Crystal record: YAuZn (Pnma)

YAuZn was modelled from SrPdZn (Pnma) by replacing Pd by Au, then replacing Sr by Ca, then replacing Ca by Y.

We optimised the atoms and lattice with plane-wave r2SCAN, keeping the symmetry. We then ran the hybrid HSE12s+SOC on the result. For comparison we relaxed it with the hybrid HSE06 and PBEsol.

Computing times, on virtual CPUs of a shared AMD EPYC server
Method | k-points | One run
r2SCAN | 4×7×4 | 1.8 min on 1 CPU
PBEsol | 4×7×4 | 64 s on 1 CPU
r2SCAN+SOC | 4×7×4 | 3.2 min on 2 CPUs
HSE12s+SOC | 4×7×4 | 7.6 min on 16 CPUs
HSE06 | 4×7×4 | 1.7 min on 6 CPUs
One run is the wall time to compute the 12-atom cell from scratch, at fixed geometry with those k-points, plus any analysis of its bands, orbitals and charges, which differs between methods.

HSE06 tends to make a metal's bands too wide and its moments too large, so a GGA is often nearer to measurement. HSE12s+SOC tends to make a metal's bands too wide and its moments too large, so a GGA is often nearer to measurement. HSE12s is a refit of the screened hybrid HSE06, with more exact exchange of half the range. The density of states is a broadened average over interpolated bands, and can be 20% or more from the value at the Fermi level itself.

The crystal is orthorhombic (Pnma). Its primitive cell in extended XYZ format, in Å:
12
Lattice="6.968 0 0 0 4.5078 0 0 0 7.7605" pbc="T T T"
Zn 4.811 1.127 0.614
Zn 2.157 3.381 7.146
Zn 5.641 3.381 4.495
Zn 1.327 1.127 3.266
Y 3.525 1.127 5.517
Y 3.443 3.381 2.243
Y 6.927 3.381 1.637
Y 0.041 1.127 6.124
Au 5.418 1.127 3.183
Au 1.55 3.381 4.577
Au 5.034 3.381 7.063
Au 1.934 1.127 0.697

Property | Method and value
Formation energy (eV/atom) | r2SCAN gives −0.761, HSE06 gives −0.729, PBEsol gives −0.712
Volume per atom (Å³) | r2SCAN gives 20.31, HSE06 gives 20.61, PBEsol gives 19.72
Bulk modulus (GPa) | PBEsol gives 98
Density of states within 0.4 eV of E_F (states/eV per atom) | r2SCAN gives 0.61, HSE06 gives 0.49, PBEsol gives 0.63, HSE12s+SOC gives 0.52
Shear modulus (GPa) | PBEsol gives 21
Debye temperature from elasticity (K) | PBEsol gives 184

It has no band gap in r2SCAN. It has none in HSE12s+SOC or HSE06 either.

At 0 K, PBEsol finds no imaginary vibration at the zone centre.